Crystal record: MgZnPb4Sn4Te10 (Pm)

MgZnPb4Sn4Te10 was modelled from MgPb2Sn2S5 (R3m; itself made from PbS by substitution) by replacing S by Te, then replacing 50% of the Mg by Zn in an ordered pattern.

VASP relaxed the cell in PBEsol, with PBE PAW potentials (Mg, Zn, Sn_d, Te, Pb_d), a 450 eV cutoff, Gaussian smearing of 0.02 eV. That geometry also served for the hybrid HSE06 (VASP).

Computing times, on virtual CPUs of a shared Intel Xeon server
Method | k-points | One run
PBEsol (VASP) | 4×3×1 | not given
r2SCAN (GPAW) | 4×3×1 | 34 min on 8 CPUs
SOGGA11-X (VASP) | 3×2×1 | not given
HSE06 (VASP) | 3×2×1 | not given
One run is the wall time to compute the 20-atom cell from scratch, at fixed geometry with those k-points, plus any analysis of its bands, orbitals and charges, which differs between methods.

Spin-orbit coupling is left out of the properties listed below, though the crystal holds Pb and Te.

The crystal is monoclinic (Pm). Its primitive cell in POSCAR format:
MgZnPb4Sn4Te10
1.0
-2.2347 -3.8706 0
-6.6007 3.8109 -0.0825
2.0295 -1.1717 -18.1719
Zn Mg Te Sn Pb
1 1 10 4 4
Direct
0 0.243 0.6211
0.5 0.7063 0.5964
0 0.3023 0.8925
0.5 0.8072 0.8954
0 0.9214 0.6729
0.5 0.4128 0.6838
0.5 0.9848 0.5032
0 0.4664 0.5121
0 0.0814 0.307
0.5 0.5883 0.3058
0 0.6886 0.0928
0.5 0.1945 0.0932
0 0.0013 0.0019
0.5 0.4956 0.9964
0 0.8035 0.4154
0.5 0.2949 0.4087
0.5 0.0998 0.7908
0 0.6122 0.7973
0.5 0.8945 0.2037
0 0.4012 0.2094

Property | Method and value
Band gap (eV) | PBEsol gives 0.21, HSE06 gives 0.48
Formation energy (eV/atom) | PBEsol gives −0.348
Volume per atom (Å³) | PBEsol gives 30.99

SOGGA11-X typically makes a semiconductor's gap 1.6 eV too wide. The hybrid SOGGA11-X in the program VASP disagrees on the band gap, giving 1.55 eV. LMBJ in the program VASP has no result, as it failed a test of convergence.

At 0 K, the machine-learned potential PET-OMAD-S finds no imaginary vibration in a supercell of 40 atoms.